Relaxed structures: BaNiO3

In BaNiO3, one Ni atom in 6 was replaced by Nb, W or Re. All runs used one cell of 30 atoms, in which the atoms and the lattice relaxed.

Nb substituting for Ni in BaNiO3 (P63mc), 1 in 6, spin-polarized, relaxed in PBEsol:
{"group": "R3", "cell": {"a": 9.768, "c": 14.525}, "sites": [["Ba", "9b", 0.0004, 0.6581, 0.3444], ["Ba", "9b", 0.0032, 0.3435, 0.1666], ["Nb", "3a", 0, 0, 0.2551], ["Ni", "3a", 0, 0, 0.0821], ["Ni", "3a", 0, 0, 0.4234], ["Ni", "3a", 0, 0, 0.5884], ["Ni", "3a", 0, 0, 0.7531], ["Ni", "3a", 0, 0, 0.9174], ["O", "9b", 0.0003, 0.1603, 0.3358], ["O", "9b", 0.0009, 0.1467, 0.0002], ["O", "9b", 0.001, 0.8531, 0.8355], ["O", "9b", 0.1478, 0.001, 0.6713], ["O", "9b", 0.1496, 0.1489, 0.5073], ["O", "9b", 0.1549, 0.1538, 0.1617]]}

W substituting for Ni in BaNiO3 (P63mc), 1 in 6, spin-polarized, relaxed in PBEsol:
{"group": "R3", "cell": {"a": 9.763, "c": 14.565}, "sites": [["Ba", "9b", 0.0027, 0.6561, 0.3436], ["Ba", "9b", 0.005, 0.3455, 0.1698], ["Ni", "3a", 0, 0, 0.0817], ["Ni", "3a", 0, 0, 0.4248], ["Ni", "3a", 0, 0, 0.5893], ["Ni", "3a", 0, 0, 0.7541], ["Ni", "3a", 0, 0, 0.9177], ["O", "9b", 0.0013, 0.8532, 0.8364], ["O", "9b", 0.0013, 0.1471, 0.0005], ["O", "9b", 0.1484, 0.0014, 0.673], ["O", "9b", 0.1516, 0.1499, 0.1628], ["O", "9b", 0.1533, 0.153, 0.5107], ["O", "9b", 0.1625, 0.0001, 0.3243], ["W", "3a", 0, 0, 0.2564]]}

Re substituting for Ni in BaNiO3 (P63mc), 1 in 6, spin-polarized, relaxed in PBEsol:
{"group": "R3", "cell": {"a": 9.743, "c": 14.503}, "sites": [["Ba", "9b", 0.0019, 0.3442, 0.1672], ["Ba", "9b", 0.011, 0.6773, 0.6716], ["Ni", "3a", 0, 0, 0.0827], ["Ni", "3a", 0, 0, 0.4233], ["Ni", "3a", 0, 0, 0.5885], ["Ni", "3a", 0, 0, 0.7534], ["Ni", "3a", 0, 0, 0.918], ["O", "9b", 0.0007, 0.1576, 0.3304], ["O", "9b", 0.0011, 0.8526, 0.8355], ["O", "9b", 0.0012, 0.1507, 0.9989], ["O", "9b", 0.1486, 0.0012, 0.6716], ["O", "9b", 0.1519, 0.1512, 0.5085], ["O", "9b", 0.1558, 0.1546, 0.1723], ["Re", "3a", 0, 0, 0.2536]]}
